Computed properties of SrSiSb2 (P3m1)

SrSiSb2 was derived from EuSiSb2 (P3m1; itself made from GaN by substitution) by replacing Eu by Sr.

Method
The geometry is from PBEsol (VASP, 500 eV cutoff) under symmetry constraints. Values from the machine-learned potential MACE-MPA-0 follow a separate relaxation.

Computing times, on virtual CPUs of a shared server
Method | k-points | One run
PBEsol (VASP) | 11×11×4 | 76 s on 1 CPU
SCAN (VASP) | 11×11×4 | 8.2 min on 1 CPU
MACE-MPA-0 | n/a | under 1 s on 1 CPU
One run is the wall time to compute the 4-atom cell from scratch, at fixed geometry with those k-points, plus any analysis of its bands, orbitals and charges, which differs between methods.

A machine-learned potential finds that this structure, once disturbed, distorts and gains at least 266 meV per atom. The density of states is a broadened average over interpolated bands, and can be 20% or more from the value at the Fermi level itself. The Fermi velocity is from interpolated bands, which at times puts it 10 to 20% too low.

Properties
Property | Method and value
Formation energy (eV/atom) | PBEsol gives 0.053, MACE-MPA-0 gives −0.011
Volume per atom (Å³) | PBEsol gives 32.89, MACE-MPA-0 gives 37.54
Density of states at E_F (states/eV per atom) | PBEsol gives 0.89
Mean Fermi velocity (10⁵ m/s) | PBEsol gives 2.6

It has no band gap in PBEsol, and the states at the Fermi level are mainly Sb p and Sr d.

Stability
At 0 K, MACE-MPA-0 finds it unstable against strain. In PBEsol it is unstable against its elements.

Structure
The crystal is trigonal, P3m1 (No. 156), with a = 4.021 Å, c = 9.397 Å. Its sites are Si 1a (0, 0, 0.024); Sb 1b (1/3, 2/3, 0.894), 1a (0, 0, 0.293); Sr 1b (1/3, 2/3, 0.538).